Relaxed structures: Hf2ZrNb2S10

One point defect at a time was put into Hf2ZrNb2S10: S vacancy (site 4 of 10); Hf-on-Nb antisite (site 1 of 2). The perfect cell has 30 atoms. Its lattice was held, and the atoms relaxed.

Hf2ZrNb2S10 (P1), relaxed in r2SCAN+D3(BJ):
30
Lattice="0.0086 -3.528 5.8549 -0.0086 -3.528 -5.8549 15.3053 1.764 0.0228" pbc="T T T"
S 2.082 -3.528 -4.42
S 11.076 -1.764 -4.33
S 1.03 -5.292 -1.475
S 7.175 -5.292 -1.53
S 4.246 -3.528 -1.523
S 1.03 -1.764 -1.475
S 7.175 -1.764 -1.53
S 10.072 -3.528 -1.4
S 13.184 -1.764 -1.405
S 10.072 0 -1.4
Zr 3.175 -5.292 -0.044
Nb 9.033 -5.292 0.043
Nb 6.27 -3.528 -0.014
Zr 3.175 -1.764 -0.044
Nb 9.033 -1.764 0.043
Hf 15.301 -1.764 0.019
Nb 6.27 0 -0.014
Hf 12.139 -3.528 0.065
Hf 12.139 0 0.065
S 5.251 -5.292 1.44
S 2.091 -3.528 1.435
S 5.251 -1.764 1.44
S 14.25 -3.528 1.487
S 11.085 -1.764 1.525
S 14.25 0 1.487
S 8.142 -3.528 1.558
S 8.142 0 1.558
S 4.255 -3.528 4.332
S 13.193 -1.764 4.45
Hf 15.309 -1.764 5.873

Hf2ZrNb2S10 (P1), relaxed in PBE+D3(BJ):
30
Lattice="0.0067 -3.4907 5.726 -0.0067 -3.4907 -5.726 15.1469 1.7454 0.0174" pbc="T T T"
S 2.07 -3.491 -4.268
S 8.053 -3.491 -4.15
S 10.953 -1.745 -4.182
S 7.091 -1.745 -1.552
S 1.033 -5.236 -1.497
S 4.206 -3.491 -1.548
S 1.033 -1.745 -1.497
S 9.959 -3.491 -1.433
S 13.047 -1.746 -1.434
S 9.959 0 -1.433
Zr 3.156 -5.236 -0.04
Nb 8.936 -5.236 0.038
Hf 0.002 -3.491 -0.004
Nb 6.2 -3.49 -0.014
Zr 3.156 -1.745 -0.04
Nb 8.936 -1.746 0.038
Nb 6.2 0 -0.014
Hf 12.005 -3.491 0.056
Hf 12.005 0 0.056
S 5.199 -5.236 1.469
S 2.077 -3.491 1.458
S 14.099 -3.491 1.503
S 5.199 -1.745 1.469
S 10.96 -1.745 1.544
S 14.099 0 1.503
S 8.059 -3.491 1.576
S 4.212 -3.491 4.178
S 7.098 -1.745 4.174
S 13.054 -1.746 4.292
Hf 0.009 -3.491 5.722

A neutral S vacancy (site 4 of 10) in Hf2ZrNb2S10 (P1), 30-atom cell, relaxed in r2SCAN+D3(BJ):
29
Lattice="0.0086 -3.528 5.8549 -0.0086 -3.528 -5.8549 15.3053 1.764 0.0228" pbc="T T T"
S 2.083 -3.529 -4.539
S 8.16 -3.524 -4.26
S 10.988 -1.763 -4.094
S 4.238 -3.531 -1.624
S 7.13 -1.766 -1.582
S 0.983 -5.243 -1.506
S 0.98 -1.812 -1.507
S 10.11 -3.5 -1.328
S 10.112 -0.027 -1.327
Zr 3.336 -5.323 -0.148
Nb 6.374 -3.538 -0.081
Zr 3.343 -1.736 -0.146
Nb 6.386 0.006 -0.075
Nb 8.888 -5.294 0.079
Hf 0.318 -3.527 0.13
Nb 8.899 -1.759 0.083
Hf 11.925 -3.645 0.302
Hf 11.929 0.12 0.304
S 5.261 -5.294 1.389
S 14.209 -3.446 1.351
S 5.26 -1.763 1.387
S 14.211 -0.079 1.355
S 2.25 -3.529 1.455
S 8.166 -3.53 1.585
S 11.096 -1.763 1.614
S 4.256 -3.528 4.202
S 7.14 -1.765 4.253
S 13.05 -1.764 4.586
Hf 0.021 -3.528 5.776

A neutral S vacancy (site 4 of 10) in Hf2ZrNb2S10 (P1), 30-atom cell, relaxed in PBE+D3(BJ):
29
Lattice="0.0067 -3.4907 5.726 -0.0067 -3.4907 -5.726 15.1469 1.7454 0.0174" pbc="T T T"
S 2.079 -3.491 -4.373
S 8.048 -3.487 -4.117
S 10.866 -1.746 -3.99
S 4.214 -3.493 -1.64
S 7.079 -1.746 -1.602
S 0.994 -5.189 -1.521
S 0.991 -1.792 -1.521
S 9.99 -3.466 -1.384
S 9.993 -0.025 -1.385
Zr 3.306 -5.266 -0.132
Nb 6.267 -3.501 -0.067
Zr 3.315 -1.718 -0.131
Nb 6.277 0.007 -0.061
Nb 8.812 -5.24 0.06
Hf 0.316 -3.489 0.13
Nb 8.83 -1.74 0.063
Hf 11.799 -3.595 0.256
Hf 11.804 0.105 0.257
S 5.203 -5.237 1.437
S 14.057 -3.415 1.373
S 5.205 -1.746 1.433
S 14.06 -0.072 1.378
S 2.24 -3.491 1.481
S 8.053 -3.494 1.6
S 10.956 -1.744 1.623
S 4.228 -3.491 4.06
S 7.083 -1.747 4.107
S 12.927 -1.745 4.411
Hf 0.026 -3.491 5.656

A neutral Hf-on-Nb antisite (site 1 of 2) in Hf2ZrNb2S10 (P1), 30-atom cell, relaxed in r2SCAN+D3(BJ):
30
Lattice="0.0086 -3.528 5.8549 -0.0086 -3.528 -5.8549 15.3053 1.764 0.0228" pbc="T T T"
S 2.076 -3.533 -4.41
S 11.143 -1.76 -4.328
S 7.121 -1.773 -1.553
S 1.044 -5.29 -1.472
S 7.132 -5.295 -1.466
S 4.218 -3.524 -1.52
S 1.024 -1.768 -1.492
S 10.109 -3.485 -1.411
S 13.216 -1.762 -1.42
S 10.109 -0.043 -1.407
Zr 3.105 -1.762 -0.055
Zr 3.201 -5.301 -0.02
Hf 9.158 -5.287 0.021
Hf 15.297 -5.282 0.01
Hf 0.017 -3.54 0
Nb 6.2 -3.483 -0.001
Nb 8.95 -1.748 0.038
Nb 6.221 -0.057 -0.006
Hf 12.172 -3.499 0.06
Hf 12.187 -0.023 0.069
S 2.085 -3.527 1.449
S 5.255 -5.292 1.452
S 8.124 -3.501 1.536
S 14.274 -3.528 1.494
S 5.196 -1.765 1.453
S 11.103 -1.761 1.507
S 8.125 -0.017 1.546
S 14.273 0 1.49
S 4.224 -3.539 4.332
S 13.222 -1.763 4.447

A neutral Hf-on-Nb antisite (site 1 of 2) in Hf2ZrNb2S10 (P1), 30-atom cell, relaxed in PBE+D3(BJ):
30
Lattice="0.0067 -3.4907 5.726 -0.0067 -3.4907 -5.726 15.1469 1.7454 0.0174" pbc="T T T"
S 2.063 -3.493 -4.254
S 11.021 -1.744 -4.182
S 7.051 -1.747 -1.564
S 1.045 -5.234 -1.496
S 7.042 -5.237 -1.499
S 4.175 -3.485 -1.544
S 1.03 -1.748 -1.511
S 13.08 -1.745 -1.452
S 9.998 -3.45 -1.445
S 9.999 -0.042 -1.442
Zr 3.167 -5.24 -0.016
Hf 9.033 -5.236 0.025
Hf 0.022 -3.499 -0.002
Nb 6.132 -3.445 -0.007
Zr 3.097 -1.743 -0.041
Nb 8.887 -1.741 0.027
Nb 6.138 -0.048 -0.008
Hf 12.044 -3.469 0.05
Hf 12.054 -0.02 0.054
S 5.197 -5.236 1.481
S 2.07 -3.49 1.477
S 14.124 -3.491 1.51
S 5.148 -1.745 1.485
S 10.98 -1.745 1.525
S 14.122 0 1.505
S 8.035 -3.46 1.556
S 8.035 -0.029 1.559
S 4.181 -3.498 4.18
S 13.086 -1.745 4.285
Hf 0.01 -3.483 5.715
